Relaxed structures: SiO2

A uniaxial stress strained SiO2 along [0001]. Positive strain is tensile. The atoms and the rest of the lattice relaxed, so that the only stress is the imposed one.

SiO2 (P63/mmc), -0.8% uniaxial strain along [0001], relaxed in PBEsol (VASP):
{"group": "P6_3/mmc", "cell": {"a": 5.271, "c": 8.514}, "sites": [["O", "2c", "1/3", "2/3", 0.25], ["O", "6g", 0, 0.5, 0], ["Si", "4f", "1/3", "2/3", 0.0616]]}

SiO2 (P63/mmc), +0.8% uniaxial strain along [0001], relaxed in PBEsol (VASP):
{"group": "P6_3/mmc", "cell": {"a": 5.248, "c": 8.651}, "sites": [["O", "2c", "1/3", "2/3", 0.25], ["O", "6g", 0, 0.5, 0], ["Si", "4f", "1/3", "2/3", 0.0633]]}

SiO2 (P63/mmc), +1.6% uniaxial strain along [0001], relaxed in PBEsol (VASP):
{"group": "P6_3/mmc", "cell": {"a": 5.237, "c": 8.72}, "sites": [["O", "2c", "1/3", "2/3", 0.25], ["O", "6g", 0, 0.5, 0], ["Si", "4f", "1/3", "2/3", 0.0641]]}

SiO2 (P63/mmc), +1.6% uniaxial strain along [0001], other dimensions held, relaxed in PBEsol (VASP):
{"group": "P6_3/mmc", "cell": {"a": 5.259, "c": 8.72}, "sites": [["O", "2c", "1/3", "2/3", 0.25], ["O", "6g", 0, 0.5, 0], ["Si", "4f", "1/3", "2/3", 0.0637]]}
